Relaxed structures: AlAsS2Se2

A uniaxial stress strained AlAsS2Se2 along [110]. Positive strain is tensile. Indices refer to the conventional cell of the ordered crystal (P-4). The atoms and the rest of the lattice relaxed, so that the only stress is the imposed one.

AlAsS2Se2 (P-4), relaxed in PBE+D3(BJ) (VASP):
{"group": "P-4", "cell": {"a": 6.097, "c": 8.394}, "sites": [["Al", "2f", 0.5, 0.5, 0.2651], ["As", "2g", 0, 0.5, 0.7442], ["S", "4h", 0.2391, 0.3082, 0.5997], ["Se", "4h", 0.2514, 0.7111, 0.8982]]}

AlAsS2Se2 (P-4), -2% uniaxial strain along [110], relaxed in PBE+D3(BJ) (VASP):
{"group": "P2", "cell": {"a": 6.081, "b": 8.42, "c": 6.089, "beta": 92.11}, "sites": [["Al", "1d", 0.5, 0.2653, 0.5], ["Al", "1d", 0.5, 0.7355, 0.5], ["As", "1b", 0, 0.2562, 0.5], ["As", "1c", 0.5, 0.7447, 0], ["S", "2e", 0.2323, 0.3998, 0.3063], ["S", "2e", 0.3089, 0.6001, 0.7541], ["Se", "2e", 0.2589, 0.1019, 0.7104], ["Se", "2e", 0.2862, 0.8973, 0.2434]]}

AlAsS2Se2 (P-4), -1% uniaxial strain along [110], relaxed in PBE+D3(BJ) (VASP):
{"group": "P2", "cell": {"a": 6.088, "b": 8.406, "c": 6.093, "beta": 91.07}, "sites": [["Al", "1d", 0.5, 0.2652, 0.5], ["Al", "1d", 0.5, 0.7352, 0.5], ["As", "1b", 0, 0.256, 0.5], ["As", "1c", 0.5, 0.7444, 0], ["S", "2e", 0.2357, 0.4001, 0.3073], ["S", "2e", 0.3085, 0.5999, 0.7574], ["Se", "2e", 0.2552, 0.1018, 0.7107], ["Se", "2e", 0.2875, 0.8978, 0.2474]]}

AlAsS2Se2 (P-4), +1% uniaxial strain along [110], relaxed in PBE+D3(BJ) (VASP):
{"group": "P2", "cell": {"a": 6.1, "b": 8.385, "c": 6.104, "beta": 90.99}, "sites": [["Al", "1d", 0.5, 0.265, 0.5], ["Al", "1d", 0.5, 0.7346, 0.5], ["As", "1b", 0, 0.744, 0.5], ["As", "1c", 0.5, 0.2556, 0], ["S", "2e", 0.2359, 0.5996, 0.3079], ["S", "2e", 0.309, 0.4004, 0.7577], ["Se", "2e", 0.255, 0.8986, 0.71], ["Se", "2e", 0.2884, 0.1018, 0.2478]]}

AlAsS2Se2 (P-4), +2% uniaxial strain along [110], relaxed in PBE+D3(BJ) (VASP):
{"group": "P2", "cell": {"a": 6.104, "b": 8.381, "c": 6.112, "beta": 92.05}, "sites": [["Al", "1d", 0.5, 0.2648, 0.5], ["Al", "1d", 0.5, 0.7343, 0.5], ["As", "1b", 0, 0.7438, 0.5], ["As", "1c", 0.5, 0.2554, 0], ["S", "2e", 0.2324, 0.5996, 0.3074], ["S", "2e", 0.3098, 0.4005, 0.7544], ["Se", "2e", 0.2589, 0.8988, 0.709], ["Se", "2e", 0.2876, 0.102, 0.2438]]}

AlAsS2Se2 (P-4), +2% uniaxial strain along [110], other dimensions held, relaxed in PBE+D3(BJ) (VASP):
{"group": "P2", "cell": {"a": 6.155, "b": 8.403, "c": 6.155, "beta": 91.13}, "sites": [["Al", "1d", 0.5, 0.2649, 0.5], ["Al", "1d", 0.5, 0.7356, 0.5], ["As", "1b", 0, 0.7449, 0.5], ["As", "1c", 0.5, 0.2555, 0], ["S", "2e", 0.2427, 0.5998, 0.6872], ["S", "2e", 0.3114, 0.4001, 0.2355], ["Se", "2e", 0.2474, 0.8992, 0.2922], ["Se", "2e", 0.2938, 0.1004, 0.7443]]}
